Cd3N2 (R-3c)

This crystal was derived from Mg3N2 (R-3c) by replacing Mg by Cd.

Method
VASP relaxed the cell in r2SCAN, with PBE PAW potentials (N, Cd), a 520 eV cutoff, Gaussian smearing of 0.1 eV. A copy was also relaxed with PBEsol (GPAW) and the machine-learned potential PET-OMat-S.

Computing times, on virtual CPUs of a shared Intel Xeon server
Method | k-points | One run
r2SCAN (VASP) | 7×7×7 | not given
r2SCAN (GPAW) | 7×7×7 | 6.8 min on 8 CPUs
PBEsol (GPAW) | 7×7×7 | 2.5 min on 8 CPUs
MN15-L (VASP) | 7×7×7 | not given
LAK (VASP) | 7×7×7 | not given
HSE06 (VASP) | 6×6×6 | not given
PET-OMat-S | n/a | under 1 s on 1 CPU
One run is the wall time to compute the 10-atom cell from scratch, at fixed geometry with those k-points, plus any analysis of its bands, orbitals and charges, which differs between methods. HSE06 (VASP) takes its exact exchange from every second k-point along each axis.

The density of states is a broadened average over interpolated bands, and can be 20% or more from the value at the Fermi level itself.

Structure
The crystal is trigonal (R-3c). Its primitive cell in POSCAR format:
Cd3N2
1.0
2.9232 1.6877 5.3315
-2.9232 1.6877 5.3315
0 -3.3754 5.3315
N Cd
4 6
Direct
0.6471 0.6471 0.6471
0.3529 0.3529 0.3529
0.8529 0.8529 0.8529
0.1471 0.1471 0.1471
0.0597 0.4403 0.75
0.9403 0.5597 0.25
0.75 0.0597 0.4403
0.25 0.9403 0.5597
0.4403 0.75 0.0597
0.5597 0.25 0.9403

Properties
Property | Method and value
Formation energy (eV/atom) | r2SCAN gives 0.432, PBEsol gives 0.500, PET-OMat-S gives 0.523
Volume per atom (Å³) | r2SCAN gives 15.78, PBEsol gives 15.24, PET-OMat-S gives 16.23
Bulk modulus (GPa) | PET-OMat-S gives 92
Density of states at E_F (states/eV per atom) | r2SCAN gives 0.11, PBEsol gives 0.12

It has no band gap in r2SCAN. It has none in HSE06 either. Local-orbital vdW-DF-cx in the program SIESTA disagrees on the formation energy, giving 0.269 eV/atom.

Stability
At 0 K, PET-OMat-S finds no imaginary vibration in a supercell of 80 atoms. In r2SCAN it is unstable against its elements.